Relaxed structures: GaNbS2Se2

Sheets with different numbers of (100) layers were taken from layered GaNbS2Se2, stacked as in the bulk. Indices refer to the conventional cell of the ordered crystal (Pm). Each sheet stands free in vacuum, and its atoms and in-plane lattice relaxed.

GaNbS2Se2 (Pm), relaxed in PBE+D3(BJ) (GPAW):
{"group": "Pm", "cell": {"a": 5.758, "b": 3.481, "c": 6.444, "beta": 94.15}, "sites": [["Ga", "1a", 0.0473, 0, 0.9658], ["Nb", "1b", 0.947, 0.5, 0.5124], ["S", "1a", 0.7298, 0, 0.3387], ["S", "1b", 0.7661, 0.5, 0.8328], ["Se", "1a", 0.2722, 0, 0.6541], ["Se", "1b", 0.2376, 0.5, 0.1963]]}

A sheet of GaNbS2Se2 (Pm), 1 layer, relaxed in PBE+D3(BJ) (GPAW):
6
Lattice="3.4146 0 0 0 6.4542 0 0 0 16.136" pbc="T T F"
S 0 4.251 6.469
S 1.707 0.997 6.741
Nb 1.707 3.168 7.724
Ga 0 0.203 8.331
Se 1.707 5.198 9.5
Se 0 2.32 9.619

A sheet of GaNbS2Se2 (Pm), 2 layers, relaxed in PBE+D3(BJ) (GPAW):
12
Lattice="3.4059 0 0 0 6.4513 0 0 0 21.9042" pbc="T T F"
S 0 4.365 6.452
S 1.703 1.098 6.661
Nb 1.703 3.248 7.702
Ga 0 0.3 8.234
Se 1.703 5.325 9.442
Se 0 2.398 9.569
S 0 4.52 12.312
S 1.703 1.284 12.54
Nb 1.703 3.438 13.569
Ga 0 0.494 14.133
Se 1.703 5.496 15.31
Se 0 2.592 15.456
